Relaxed structures: CaWO4

In CaWO4, a fraction x of the W atoms was replaced by Se. Every composition used one cell of 12 atoms with 2 of these sites, and the atoms and the lattice relaxed.

Ca2WSeO8 (I-4), relaxed in r2SCAN (VASP):
{"group": "I-4", "cell": {"a": 5.171, "c": 11.478}, "sites": [["Ca", "2a", 0, 0, 0], ["Ca", "2d", 0, 0.5, 0.75], ["O", "8g", 0.1429, 0.2586, 0.5824], ["O", "8g", 0.1472, 0.7235, 0.1701], ["Se", "2c", 0, 0.5, 0.25], ["W", "2b", 0, 0, 0.5]]}

Ca2WSeO8 (I-4), relaxed in PBEsol (VASP):
{"group": "I-4", "cell": {"a": 5.151, "c": 11.393}, "sites": [["Ca", "2a", 0, 0, 0], ["Ca", "2d", 0, 0.5, 0.75], ["O", "8g", 0.1448, 0.2597, 0.583], ["O", "8g", 0.1512, 0.724, 0.1687], ["Se", "2c", 0, 0.5, 0.25], ["W", "2b", 0, 0, 0.5]]}

Ca2WSeO8 (I-4), relaxed in LDA (ABINIT):
{"group": "I-4", "cell": {"a": 5.07, "c": 11.139}, "sites": [["Ca", "2a", 0, 0, 0], ["Ca", "2d", 0, 0.5, 0.75], ["O", "8g", 0.1477, 0.2599, 0.5838], ["O", "8g", 0.1542, 0.7233, 0.1677], ["Se", "2c", 0, 0.5, 0.25], ["W", "2b", 0, 0, 0.5]]}

CaSeO4 (I41/a), relaxed in LDA (ABINIT):
{"group": "I4_1/a", "origin": 2, "cell": {"a": 4.977, "c": 11.315}, "sites": [["Ca", "4a", 0, 0.25, 0.125], ["O", "16f", 0.1374, 0.4929, 0.7034], ["Se", "4b", 0, 0.25, 0.625]]}
